Relaxed structures: GeSi5

Films of GeSi5 with (010) faces were cut to different thicknesses. Hydrogen caps every broken bond. Indices refer to the conventional cell of the ordered crystal (P21/m). On the cubic axes of the simpler crystal in which Si and Ge aren't told apart, (010) is of the type {110}. The in-plane lattice was held at the bulk's, and all atoms relaxed.

GeSi5 (P21/m), relaxed in HSE06:
{"group": "P2_1/m", "cell": {"a": 6.703, "b": 3.876, "c": 9.48, "beta": 90.03}, "sites": [["Ge", "2e", 0.4161, 0.75, 0.7071], ["Si", "2e", 0.0826, 0.75, 0.0418], ["Si", "2e", 0.0829, 0.75, 0.2908], ["Si", "2e", 0.2451, 0.25, 0.3745], ["Si", "2e", 0.2452, 0.25, 0.6224], ["Si", "2e", 0.4161, 0.75, 0.9605]]}

GeSi5 (P21/m), relaxed in PBEsol:
{"group": "P2_1/m", "cell": {"a": 6.691, "b": 3.872, "c": 9.465, "beta": 90.05}, "sites": [["Ge", "2e", 0.4161, 0.75, 0.7071], ["Si", "2e", 0.0826, 0.75, 0.0417], ["Si", "2e", 0.083, 0.75, 0.2907], ["Si", "2e", 0.2451, 0.25, 0.3744], ["Si", "2e", 0.2452, 0.25, 0.6224], ["Si", "2e", 0.4161, 0.75, 0.9604]]}

GeSi5 (P21/m), relaxed in r2SCAN:
{"group": "P2_1/m", "cell": {"a": 6.704, "b": 3.877, "c": 9.482, "beta": 90.03}, "sites": [["Ge", "2e", 0.4161, 0.75, 0.7072], ["Si", "2e", 0.0826, 0.75, 0.0418], ["Si", "2e", 0.0829, 0.75, 0.2909], ["Si", "2e", 0.2454, 0.25, 0.3746], ["Si", "2e", 0.2455, 0.25, 0.6225], ["Si", "2e", 0.4161, 0.75, 0.9604]]}

GeSi5 (P21/m), relaxed in r2SCAN+rVV10:
{"group": "P2_1/m", "cell": {"a": 6.691, "b": 3.87, "c": 9.464, "beta": 90.03}, "sites": [["Ge", "2e", 0.4161, 0.75, 0.7072], ["Si", "2e", 0.0826, 0.75, 0.0417], ["Si", "2e", 0.0829, 0.75, 0.2909], ["Si", "2e", 0.2455, 0.25, 0.3746], ["Si", "2e", 0.2456, 0.25, 0.6226], ["Si", "2e", 0.4161, 0.75, 0.9603]]}

The (010) surface of GeSi5 (P21/m), 3.9 Å film, hydrogen-capped, relaxed in HSE06:
24
Lattice="9.48 0.0017 0 -0.0044 6.7026 0 0 0 17.4667" pbc="T T F"
H 3.275 4.638 6.518
H 0.082 0.128 6.573
H 3.047 0.964 6.557
H 6.413 2.355 6.563
H 9.357 3.224 6.574
H 6.228 5.414 6.594
Si 5.903 1.638 7.769
Si 3.565 1.663 7.77
Si 0.38 3.929 7.789
Ge 2.764 3.909 7.773
Si 6.719 6.149 7.797
Si 9.064 6.133 7.796
Si 0.412 0.571 9.671
Si 2.757 0.555 9.67
Ge 6.711 2.795 9.693
Si 9.096 2.776 9.677
Si 5.911 5.041 9.697
Si 3.572 5.066 9.697
H 3.248 1.291 10.873
H 6.201 2.067 10.949
H 0.119 3.48 10.893
H 3.063 4.35 10.903
H 6.428 5.741 10.91
H 9.393 6.576 10.894

The (010) surface of GeSi5 (P21/m), 3.9 Å film, hydrogen-capped, relaxed in PBEsol:
24
Lattice="9.4655 0 0 -0.0057 6.6915 0 0 0 17.4667" pbc="T T F"
H 3.034 0.951 6.549
H 3.276 4.642 6.517
H 0.091 0.141 6.566
H 6.415 2.364 6.558
H 9.335 3.204 6.567
H 6.206 5.39 6.588
Si 5.896 1.637 7.77
Si 3.558 1.66 7.769
Si 0.379 3.921 7.79
Ge 2.76 3.903 7.775
Si 6.706 6.136 7.798
Si 9.05 6.122 7.796
Si 0.41 0.569 9.671
Si 2.754 0.555 9.669
Ge 6.7 2.788 9.692
Si 9.081 2.771 9.677
Si 5.902 5.032 9.697
Si 3.564 5.055 9.696
H 3.254 1.301 10.878
H 6.184 2.05 10.95
H 0.125 3.487 10.9
H 3.045 4.327 10.908
H 6.425 5.741 10.918
H 9.369 6.55 10.901

The (010) surface of GeSi5 (P21/m), 3.9 Å film, hydrogen-capped, relaxed in r2SCAN:
24
Lattice="9.482 0.0013 0 -0.0047 6.7039 0 0 0 17.4667" pbc="T T F"
H 3.274 4.637 6.528
H 0.084 0.13 6.574
H 3.047 0.968 6.559
H 6.416 2.357 6.565
H 9.363 3.223 6.575
H 6.227 5.415 6.595
Si 5.905 1.639 7.77
Si 3.565 1.666 7.771
Si 0.382 3.929 7.79
Ge 2.764 3.909 7.779
Si 9.066 6.134 7.796
Si 6.72 6.15 7.797
Si 0.411 0.572 9.671
Si 2.757 0.555 9.669
Ge 6.713 2.797 9.688
Si 9.095 2.776 9.676
Si 5.912 5.04 9.695
Si 3.572 5.066 9.697
H 3.25 1.291 10.872
H 6.203 2.068 10.939
H 0.114 3.482 10.891
H 3.062 4.348 10.902
H 6.431 5.738 10.908
H 9.393 6.575 10.892

The (010) surface of GeSi5 (P21/m), 3.9 Å film, hydrogen-capped, relaxed in r2SCAN+rVV10:
24
Lattice="9.4644 0.0012 0 -0.0048 6.6914 0 0 0 17.4667" pbc="T T F"
H 3.274 4.637 6.532
H 0.09 0.138 6.574
H 3.032 0.96 6.56
H 6.408 2.36 6.562
H 9.343 3.209 6.575
H 6.211 5.395 6.594
Si 5.895 1.638 7.765
Si 3.556 1.661 7.77
Si 0.38 3.92 7.788
Ge 2.761 3.904 7.78
Si 6.706 6.136 7.794
Si 9.051 6.124 7.793
Si 0.409 0.568 9.674
Si 2.753 0.557 9.673
Ge 6.699 2.789 9.687
Si 9.079 2.773 9.678
Si 5.903 5.032 9.697
Si 3.565 5.055 9.702
H 3.249 1.298 10.872
H 6.185 2.056 10.935
H 0.117 3.484 10.891
H 3.052 4.333 10.904
H 6.428 5.733 10.907
H 9.369 6.555 10.892

The (010) surface of GeSi5 (P21/m), 5.8 Å film, hydrogen-capped, relaxed in HSE06:
30
Lattice="9.48 0.0017 0 -0.0044 6.7026 0 0 0 19.4025" pbc="T T F"
H 6.398 2.362 6.546
H 3.275 4.63 6.508
H 0.103 0.138 6.579
H 3.037 0.951 6.579
H 9.349 3.238 6.581
H 6.251 5.421 6.582
Si 5.903 1.644 7.759
Si 3.563 1.66 7.783
Si 0.38 3.936 7.797
Ge 2.766 3.909 7.769
Si 9.077 6.149 7.804
Si 6.731 6.158 7.79
Si 0.41 0.573 9.701
Si 2.77 0.564 9.701
Ge 6.702 2.79 9.701
Si 9.102 2.796 9.701
Si 3.576 5.062 9.701
Si 5.924 5.061 9.701
Si 5.903 1.644 11.644
Si 3.563 1.66 11.619
Si 0.38 3.936 11.605
Ge 2.766 3.909 11.633
Si 9.077 6.149 11.599
Si 6.731 6.158 11.612
H 0.103 0.138 12.823
H 3.037 0.951 12.824
H 9.349 3.238 12.822
H 6.251 5.421 12.821
H 6.398 2.362 12.856
H 3.275 4.63 12.895

The (010) surface of GeSi5 (P21/m), 5.8 Å film, hydrogen-capped, relaxed in PBEsol:
30
Lattice="9.4655 0 0 -0.0057 6.6915 0 0 0 19.4025" pbc="T T F"
H 6.398 2.372 6.543
H 3.276 4.633 6.509
H 0.113 0.15 6.573
H 3.022 0.938 6.573
H 9.329 3.218 6.574
H 6.232 5.397 6.576
Si 5.895 1.642 7.761
Si 3.556 1.657 7.785
Si 0.379 3.928 7.8
Ge 2.761 3.902 7.774
Si 6.719 6.145 7.791
Si 9.064 6.138 7.805
Si 0.409 0.571 9.701
Si 2.766 0.563 9.701
Ge 6.69 2.783 9.701
Si 9.086 2.789 9.701
Si 3.569 5.051 9.701
Si 5.915 5.051 9.701
Si 5.895 1.642 11.641
Si 3.556 1.657 11.617
Si 0.379 3.928 11.603
Ge 2.761 3.902 11.629
Si 6.719 6.145 11.611
Si 9.064 6.138 11.598
H 0.113 0.15 12.829
H 3.022 0.938 12.829
H 9.329 3.218 12.828
H 6.232 5.397 12.826
H 6.398 2.372 12.86
H 3.276 4.633 12.894

The (010) surface of GeSi5 (P21/m), 5.8 Å film, hydrogen-capped, relaxed in r2SCAN:
30
Lattice="9.482 0.0013 0 -0.0047 6.7039 0 0 0 19.4025" pbc="T T F"
H 3.273 4.628 6.517
H 0.103 0.139 6.58
H 3.038 0.955 6.579
H 6.402 2.365 6.551
H 9.355 3.236 6.581
H 6.25 5.423 6.582
Si 5.905 1.646 7.762
Si 3.564 1.662 7.785
Si 0.381 3.936 7.798
Ge 2.765 3.908 7.775
Si 9.079 6.149 7.803
Si 6.732 6.158 7.791
Si 0.409 0.572 9.701
Si 2.77 0.563 9.701
Ge 6.704 2.79 9.701
Si 9.102 2.795 9.701
Si 3.576 5.062 9.701
Si 5.925 5.058 9.701
Si 5.905 1.646 11.641
Si 3.564 1.662 11.618
Si 0.381 3.936 11.604
Ge 2.765 3.908 11.628
Si 9.079 6.149 11.599
Si 6.732 6.158 11.612
H 0.103 0.139 12.823
H 3.038 0.955 12.823
H 9.355 3.236 12.822
H 6.25 5.423 12.82
H 6.402 2.365 12.852
H 3.273 4.628 12.886

The (010) surface of GeSi5 (P21/m), 5.8 Å film, hydrogen-capped, relaxed in r2SCAN+rVV10:
30
Lattice="9.4644 0.0012 0 -0.0048 6.6914 0 0 0 19.4025" pbc="T T F"
H 3.272 4.628 6.519
H 0.109 0.146 6.58
H 3.026 0.947 6.58
H 6.396 2.369 6.552
H 9.334 3.221 6.581
H 6.233 5.404 6.583
Si 5.896 1.644 7.76
Si 3.556 1.658 7.783
Si 0.379 3.926 7.796
Ge 2.761 3.903 7.774
Si 6.718 6.145 7.789
Si 9.064 6.139 7.801
Si 0.408 0.57 9.701
Si 2.765 0.563 9.701
Ge 6.69 2.783 9.701
Si 9.085 2.79 9.701
Si 5.915 5.049 9.701
Si 3.569 5.052 9.701
Si 5.896 1.644 11.643
Si 3.556 1.658 11.62
Si 0.379 3.926 11.606
Ge 2.761 3.903 11.628
Si 6.718 6.145 11.614
Si 9.064 6.139 11.602
H 0.109 0.146 12.823
H 3.026 0.947 12.823
H 9.334 3.221 12.821
H 6.233 5.404 12.819
H 6.396 2.369 12.851
H 3.272 4.628 12.884

The (010) surface of GeSi5 (P21/m), 7.7 Å film, hydrogen-capped, relaxed in HSE06:
36
Lattice="9.48 0.0017 0 -0.0044 6.7026 0 0 0 21.3384" pbc="T T F"
H 6.385 2.352 6.537
H 3.267 4.618 6.495
H 0.104 0.131 6.586
H 3.03 0.94 6.581
H 9.339 3.229 6.587
H 6.247 5.41 6.588
Si 5.897 1.637 7.753
Si 3.556 1.653 7.784
Si 0.376 3.928 7.801
Ge 2.761 3.901 7.761
Si 9.073 6.14 7.808
Si 6.728 6.153 7.792
Si 0.401 0.559 9.712
Si 2.762 0.558 9.706
Ge 6.7 2.786 9.695
Si 9.101 2.788 9.71
Si 3.572 5.056 9.692
Si 5.921 5.058 9.706
Si 3.555 1.646 11.632
Si 5.903 1.648 11.646
Si 0.374 3.916 11.629
Ge 2.776 3.918 11.643
Si 6.714 6.147 11.633
Si 9.074 6.145 11.627
Si 0.403 0.564 13.53
Si 2.748 0.551 13.546
Si 9.1 2.776 13.537
Ge 6.715 2.803 13.578
Si 3.579 5.067 13.585
Si 5.92 5.052 13.555
H 3.229 1.295 14.75
H 6.209 2.086 14.843
H 0.137 3.475 14.751
H 3.09 4.352 14.802
H 6.446 5.764 14.758
H 9.372 6.573 14.752

The (010) surface of GeSi5 (P21/m), 7.7 Å film, hydrogen-capped, relaxed in PBEsol:
36
Lattice="9.4655 0 0 -0.0057 6.6915 0 0 0 21.3384" pbc="T T F"
H 6.384 2.363 6.534
H 3.268 4.622 6.498
H 0.115 0.144 6.581
H 3.014 0.927 6.577
H 9.318 3.209 6.582
H 6.227 5.385 6.583
Si 3.549 1.649 7.787
Si 5.888 1.635 7.756
Si 0.374 3.92 7.805
Ge 2.756 3.895 7.767
Si 6.716 6.141 7.794
Si 9.06 6.13 7.81
Si 0.4 0.558 9.713
Si 2.757 0.557 9.708
Ge 6.688 2.78 9.697
Si 9.086 2.782 9.711
Si 3.566 5.046 9.694
Si 5.911 5.048 9.707
Si 3.549 1.643 11.632
Si 5.894 1.645 11.644
Si 0.374 3.909 11.627
Ge 2.772 3.911 11.642
Si 6.702 6.135 11.631
Si 9.06 6.133 11.625
Si 0.4 0.562 13.528
Si 2.744 0.551 13.545
Si 9.086 2.771 13.534
Ge 6.703 2.797 13.572
Si 5.911 5.042 13.551
Si 3.572 5.056 13.582
H 3.233 1.306 14.755
H 6.192 2.07 14.841
H 0.142 3.483 14.756
H 3.076 4.328 14.805
H 6.446 5.765 14.761
H 9.345 6.548 14.757

The (010) surface of GeSi5 (P21/m), 7.7 Å film, hydrogen-capped, relaxed in r2SCAN:
36
Lattice="9.482 0.0013 0 -0.0047 6.7039 0 0 0 21.3384" pbc="T T F"
H 6.39 2.356 6.541
H 3.266 4.618 6.506
H 0.104 0.132 6.586
H 3.031 0.945 6.581
H 9.345 3.227 6.587
H 6.245 5.412 6.588
Si 5.899 1.639 7.756
Si 3.557 1.655 7.785
Si 0.377 3.928 7.801
Ge 2.76 3.901 7.767
Si 9.075 6.141 7.807
Si 6.728 6.154 7.792
Si 0.401 0.56 9.711
Si 2.762 0.557 9.706
Ge 6.702 2.787 9.695
Si 9.102 2.789 9.709
Si 3.572 5.056 9.694
Si 5.922 5.056 9.706
Si 3.556 1.649 11.633
Si 5.905 1.649 11.645
Si 0.376 3.917 11.629
Ge 2.776 3.918 11.643
Si 6.715 6.148 11.633
Si 9.077 6.146 11.627
Si 0.402 0.564 13.532
Si 2.749 0.551 13.546
Si 9.101 2.777 13.537
Ge 6.717 2.805 13.571
Si 5.92 5.05 13.553
Si 3.578 5.066 13.583
H 3.232 1.293 14.75
H 6.211 2.088 14.833
H 0.132 3.478 14.752
H 3.088 4.349 14.798
H 6.446 5.76 14.757
H 9.373 6.573 14.753

The (010) surface of GeSi5 (P21/m), 7.7 Å film, hydrogen-capped, relaxed in r2SCAN+rVV10:
36
Lattice="9.4644 0.0012 0 -0.0048 6.6914 0 0 0 21.3384" pbc="T T F"
H 6.383 2.36 6.542
H 3.265 4.617 6.51
H 0.11 0.14 6.587
H 3.019 0.937 6.583
H 9.324 3.212 6.588
H 6.228 5.393 6.589
Si 5.89 1.638 7.755
Si 3.549 1.651 7.785
Si 0.375 3.919 7.801
Ge 2.756 3.895 7.768
Si 6.714 6.141 7.791
Si 9.06 6.131 7.805
Si 0.399 0.558 9.712
Si 2.758 0.557 9.707
Ge 6.689 2.781 9.696
Si 9.085 2.784 9.71
Si 3.565 5.046 9.696
Si 5.911 5.047 9.706
Si 3.548 1.646 11.632
Si 5.894 1.647 11.643
Si 0.375 3.909 11.628
Ge 2.771 3.912 11.643
Si 6.702 6.135 11.632
Si 9.06 6.135 11.627
Si 0.4 0.562 13.533
Si 2.745 0.552 13.548
Si 9.085 2.774 13.538
Ge 6.703 2.797 13.57
Si 5.91 5.042 13.554
Si 3.57 5.054 13.584
H 3.231 1.299 14.749
H 6.194 2.075 14.829
H 0.136 3.48 14.75
H 3.076 4.333 14.796
H 6.441 5.756 14.755
H 9.349 6.553 14.751
